Relaxed structures: Hf2Zr2CN

In Hf2Zr2CN, one N atom in 4 was replaced by O, Cl or Se. All runs used one cell of 24 atoms, in which the atoms and the lattice relaxed.

Hf2Zr2CN (Cmmm), relaxed in PBEsol:
{"group": "Cmmm", "cell": {"a": 7.533, "b": 7.646, "c": 3.302}, "sites": [["C", "2a", 0, 0, 0], ["Hf", "4h", 0.2047, 0, 0.5], ["N", "2c", 0, 0.5, 0.5], ["Zr", "4i", 0, 0.2975, 0]]}

Hf2Zr2CN (Cmmm), relaxed in r2SCAN+D3(BJ):
{"group": "Cmmm", "cell": {"a": 7.553, "b": 7.682, "c": 3.319}, "sites": [["C", "2a", 0, 0, 0], ["Hf", "4h", 0.2045, 0, 0.5], ["N", "2c", 0, 0.5, 0.5], ["Zr", "4i", 0, 0.2973, 0]]}

Hf2Zr2CN (Cmmm), relaxed in HSE06:
{"group": "Cmmm", "cell": {"a": 7.594, "b": 7.67, "c": 3.322}, "sites": [["C", "2a", 0, 0, 0], ["Hf", "4h", 0.2041, 0, 0.5], ["N", "2c", 0, 0.5, 0.5], ["Zr", "4i", 0, 0.2978, 0]]}

Hf2Zr2CN (Cmmm), relaxed in HISS:
{"group": "Cmmm", "cell": {"a": 7.579, "b": 7.66, "c": 3.317}, "sites": [["C", "2a", 0, 0, 0], ["Hf", "4h", 0.2037, 0, 0.5], ["N", "2c", 0, 0.5, 0.5], ["Zr", "4i", 0, 0.2977, 0]]}

O substituting for N in Hf2Zr2CN (Cmmm), 1 in 4, relaxed in r2SCAN:
{"group": "Immm", "cell": {"a": 7.589, "b": 7.699, "c": 13.301}, "sites": [["C", "4i", 0, 0, 0.126], ["C", "4i", 0, 0, 0.3762], ["Hf", "4e", 0.2039, 0, 0], ["Hf", "4f", 0.203, 0, 0.5], ["Hf", "8m", 0.2045, 0, 0.2512], ["N", "2b", 0, 0.5, 0.5], ["N", "4j", 0, 0.5, 0.2501], ["O", "2d", 0, 0.5, 0], ["Zr", "8l", 0, 0.2948, 0.1257], ["Zr", "8l", 0, 0.2976, 0.3747]]}

O substituting for N in Hf2Zr2CN (Cmmm), 1 in 4, relaxed in PBEsol:
{"group": "Immm", "cell": {"a": 7.543, "b": 7.633, "c": 13.189}, "sites": [["C", "4i", 0, 0, 0.1258], ["C", "4i", 0, 0, 0.3761], ["Hf", "4e", 0.2044, 0, 0], ["Hf", "4f", 0.2034, 0, 0.5], ["Hf", "8m", 0.2048, 0, 0.2511], ["N", "2b", 0, 0.5, 0.5], ["N", "4j", 0, 0.5, 0.2501], ["O", "2d", 0, 0.5, 0], ["Zr", "8l", 0, 0.2953, 0.1257], ["Zr", "8l", 0, 0.2977, 0.3747]]}

O substituting for N in Hf2Zr2CN (Cmmm), 1 in 4, relaxed in r2SCAN+D3(BJ):
{"group": "Immm", "cell": {"a": 7.563, "b": 7.67, "c": 13.254}, "sites": [["C", "4i", 0, 0, 0.126], ["C", "4i", 0, 0, 0.3763], ["Hf", "4e", 0.2041, 0, 0], ["Hf", "4f", 0.2032, 0, 0.5], ["Hf", "8m", 0.2047, 0, 0.2512], ["N", "2b", 0, 0.5, 0.5], ["N", "4j", 0, 0.5, 0.2501], ["O", "2d", 0, 0.5, 0], ["Zr", "8l", 0, 0.2948, 0.1257], ["Zr", "8l", 0, 0.2975, 0.3747]]}

O substituting for N in Hf2Zr2CN (Cmmm), 1 in 4, relaxed in HSE06:
{"group": "Immm", "cell": {"a": 7.605, "b": 7.659, "c": 13.265}, "sites": [["C", "4i", 0, 0, 0.1262], ["C", "4i", 0, 0, 0.3761], ["Hf", "4e", 0.2037, 0, 0], ["Hf", "4f", 0.2027, 0, 0.5], ["Hf", "8m", 0.2045, 0, 0.2513], ["N", "2b", 0, 0.5, 0.5], ["N", "4j", 0, 0.5, 0.2501], ["O", "2d", 0, 0.5, 0], ["Zr", "8l", 0, 0.2954, 0.1257], ["Zr", "8l", 0, 0.2982, 0.3747]]}

Cl substituting for N in Hf2Zr2CN (Cmmm), 1 in 4, relaxed in r2SCAN:
{"group": "Immm", "cell": {"a": 7.687, "b": 7.787, "c": 13.432}, "sites": [["C", "4i", 0, 0, 0.1245], ["C", "4i", 0, 0, 0.3736], ["Cl", "2d", 0, 0.5, 0], ["Hf", "4e", 0.2039, 0, 0], ["Hf", "4f", 0.1893, 0, 0.5], ["Hf", "8m", 0.2036, 0, 0.2512], ["N", "2b", 0, 0.5, 0.5], ["N", "4j", 0, 0.5, 0.2526], ["Zr", "8l", 0, 0.2858, 0.1358], ["Zr", "8l", 0, 0.298, 0.3761]]}

Cl substituting for N in Hf2Zr2CN (Cmmm), 1 in 4, relaxed in PBEsol:
{"group": "Immm", "cell": {"a": 7.639, "b": 7.716, "c": 13.318}, "sites": [["C", "4i", 0, 0, 0.1246], ["C", "4i", 0, 0, 0.3733], ["Cl", "2d", 0, 0.5, 0], ["Hf", "4e", 0.204, 0, 0], ["Hf", "4f", 0.1898, 0, 0.5], ["Hf", "8m", 0.2041, 0, 0.251], ["N", "2b", 0, 0.5, 0.5], ["N", "4j", 0, 0.5, 0.2529], ["Zr", "8l", 0, 0.2869, 0.1357], ["Zr", "8l", 0, 0.2982, 0.3762]]}

Cl substituting for N in Hf2Zr2CN (Cmmm), 1 in 4, relaxed in r2SCAN+D3(BJ):
{"group": "Immm", "cell": {"a": 7.656, "b": 7.758, "c": 13.387}, "sites": [["C", "4i", 0, 0, 0.1245], ["C", "4i", 0, 0, 0.3735], ["Cl", "2d", 0, 0.5, 0], ["Hf", "4e", 0.2041, 0, 0], ["Hf", "4f", 0.1895, 0, 0.5], ["Hf", "8m", 0.2039, 0, 0.2511], ["N", "2b", 0, 0.5, 0.5], ["N", "4j", 0, 0.5, 0.2526], ["Zr", "8l", 0, 0.286, 0.1357], ["Zr", "8l", 0, 0.2978, 0.3761]]}

Cl substituting for N in Hf2Zr2CN (Cmmm), 1 in 4, relaxed in HSE06:
{"group": "Immm", "cell": {"a": 7.697, "b": 7.744, "c": 13.4}, "sites": [["C", "4i", 0, 0, 0.1247], ["C", "4i", 0, 0, 0.3737], ["Cl", "2d", 0, 0.5, 0], ["Hf", "4e", 0.2036, 0, 0], ["Hf", "4f", 0.1897, 0, 0.5], ["Hf", "8m", 0.2034, 0, 0.2513], ["N", "2b", 0, 0.5, 0.5], ["N", "4j", 0, 0.5, 0.2527], ["Zr", "8l", 0, 0.2866, 0.1358], ["Zr", "8l", 0, 0.2984, 0.376]]}

Se substituting for N in Hf2Zr2CN (Cmmm), 1 in 4, relaxed in r2SCAN:
{"group": "Immm", "cell": {"a": 7.729, "b": 7.818, "c": 13.555}, "sites": [["C", "4i", 0, 0, 0.1235], ["C", "4i", 0, 0, 0.3712], ["Hf", "4e", 0.2036, 0, 0], ["Hf", "4f", 0.1829, 0, 0.5], ["Hf", "8m", 0.2033, 0, 0.2503], ["N", "2b", 0, 0.5, 0.5], ["N", "4j", 0, 0.5, 0.2544], ["Se", "2d", 0, 0.5, 0], ["Zr", "8l", 0, 0.2849, 0.1408], ["Zr", "8l", 0, 0.2983, 0.3774]]}

Se substituting for N in Hf2Zr2CN (Cmmm), 1 in 4, relaxed in PBEsol:
{"group": "Immm", "cell": {"a": 7.682, "b": 7.752, "c": 13.441}, "sites": [["C", "4i", 0, 0, 0.124], ["C", "4i", 0, 0, 0.371], ["Hf", "4e", 0.2035, 0, 0], ["Hf", "4f", 0.183, 0, 0.5], ["Hf", "8m", 0.2041, 0, 0.2503], ["N", "2b", 0, 0.5, 0.5], ["N", "4j", 0, 0.5, 0.2549], ["Se", "2d", 0, 0.5, 0], ["Zr", "8l", 0, 0.2852, 0.141], ["Zr", "8l", 0, 0.2985, 0.3774]]}

Se substituting for N in Hf2Zr2CN (Cmmm), 1 in 4, relaxed in r2SCAN+D3(BJ):
{"group": "Immm", "cell": {"a": 7.699, "b": 7.789, "c": 13.509}, "sites": [["C", "4i", 0, 0, 0.1235], ["C", "4i", 0, 0, 0.3711], ["Hf", "4e", 0.2038, 0, 0], ["Hf", "4f", 0.183, 0, 0.5], ["Hf", "8m", 0.2036, 0, 0.2503], ["N", "2b", 0, 0.5, 0.5], ["N", "4j", 0, 0.5, 0.2545], ["Se", "2d", 0, 0.5, 0], ["Zr", "8l", 0, 0.2849, 0.1407], ["Zr", "8l", 0, 0.2981, 0.3774]]}

Se substituting for N in Hf2Zr2CN (Cmmm), 1 in 4, relaxed in HSE06:
{"group": "Immm", "cell": {"a": 7.745, "b": 7.775, "c": 13.518}, "sites": [["C", "4i", 0, 0, 0.1239], ["C", "4i", 0, 0, 0.3715], ["Hf", "4e", 0.2032, 0, 0], ["Hf", "4f", 0.1834, 0, 0.5], ["Hf", "8m", 0.203, 0, 0.2505], ["N", "2b", 0, 0.5, 0.5], ["N", "4j", 0, 0.5, 0.2546], ["Se", "2d", 0, 0.5, 0], ["Zr", "8l", 0, 0.2856, 0.1408], ["Zr", "8l", 0, 0.2989, 0.3774]]}

Se substituting for N in Hf2Zr2CN (Cmmm), 1 in 4, relaxed in HISS:
{"group": "Immm", "cell": {"a": 7.726, "b": 7.766, "c": 13.497}, "sites": [["C", "4i", 0, 0, 0.1237], ["C", "4i", 0, 0, 0.3715], ["Hf", "4e", 0.2029, 0, 0], ["Hf", "4f", 0.1833, 0, 0.5], ["Hf", "8m", 0.2025, 0, 0.2506], ["N", "2b", 0, 0.5, 0.5], ["N", "4j", 0, 0.5, 0.2543], ["Se", "2d", 0, 0.5, 0], ["Zr", "8l", 0, 0.2855, 0.1406], ["Zr", "8l", 0, 0.2984, 0.3776]]}
